Tetragonal Co5GaAl4 from first principles

The starting structure is a calculated one from the Open Quantum Materials Database.

How was it computed?
r2SCAN: meta-GGA DFT (our DFT code), gave the structure
HSE06: hybrid DFT (our DFT code), relaxed for itself
PBEsol: plane-wave DFT (our DFT code), relaxed for itself

Computing times, on virtual CPUs of a shared AMD EPYC server
Method | k-points | One run
r2SCAN (our DFT code) | 11×11×2 | 44 s on 1 CPU
r2SCAN (VASP) | 11×11×2 | not given
PBEsol (our DFT code) | 11×11×2 | 26 s on 1 CPU
r2SCAN+SOC (VASP) | 11×11×2 | not given
LAK (VASP) | 11×11×2 | not given
HSE06 (our DFT code) | 10×10×2 | 77 s on 4 CPUs
RPA@r2SCAN (VASP) | n/a | not given
PBEsol+DMFT (w2dynamics) | 12×12×2 | not given
One run is the wall time to compute the 10-atom cell from scratch, at fixed geometry with those k-points, plus any analysis of its bands, orbitals and charges, which differs between methods. The RPA's time for a cell covers about twenty starts of its program, on the primitive cell and several k-meshes, which count as one run. DMFT's k-points and times are for primitive cells, which can have fewer atoms, and one run covers its bands and all the iterations of its loop.

The properties listed below are for a state with no moment on Co. HSE06 tends to make a metal's bands too wide and its moments too large, so a GGA is often nearer to measurement. The density of states is a broadened average over interpolated bands, and can be 20% or more from the value at the Fermi level itself.

Where are the atoms?
The crystal is tetragonal (P4/mmm). Its primitive cell in extended XYZ format, in Å:
10
Lattice="2.8283 0 0 0 2.8283 0 0 0 14.1275" pbc="T T T"
Al 1.414 1.414 1.41
Al 1.414 1.414 12.717
Al 1.414 1.414 4.226
Al 1.414 1.414 9.901
Co 0 0 0
Co 0 0 2.821
Co 0 0 11.307
Co 0 0 5.646
Co 0 0 8.481
Ga 1.414 1.414 7.064

What is known of its stability?
At 0 K, PBEsol finds no imaginary vibration at the zone centre. The RPA's numerical error is about 5 meV per atom in a crystal with a clear gap and 15 in one without, or at times three times that, so it doesn't resolve smaller differences. Its formation energies count from magnetic elements whose own energies can be 0.1 to 0.2 eV per atom off. In RPA@r2SCAN (VASP), at the r2SCAN geometry, this crystal's formation energy from the elements is −0.454 eV/atom.

What does the calculation predict?
Formation energy (eV/atom): r2SCAN gives −0.472, HSE06 gives −0.382, PBEsol gives −0.564
Volume per atom (Å³): r2SCAN gives 11.30, HSE06 gives 11.16, PBEsol gives 11.28
Bulk modulus (GPa): r2SCAN gives 200, HSE06 gives 205, PBEsol gives 196
Density of states at E_F (states/eV per atom): r2SCAN gives 0.44, HSE06 gives 0.23, PBEsol gives 0.50
Shear modulus (GPa): r2SCAN gives 130, HSE06 gives 145, PBEsol gives 115
Debye temperature from elasticity (K): r2SCAN gives 636, HSE06 gives 669, PBEsol gives 599

It has no band gap in r2SCAN, and the states at the Fermi level are mainly Co d. It has none in HSE06 either. Dynamical mean-field theory (PBEsol+DMFT in w2dynamics; U = 7.3 eV and J = 0.88 eV on Co d) describes the paramagnet at 600 K. Such results depend on U and J. The paramagnet is a Fermi liquid. It has a mass enhancement of 1.4 and no large unscreened d moment.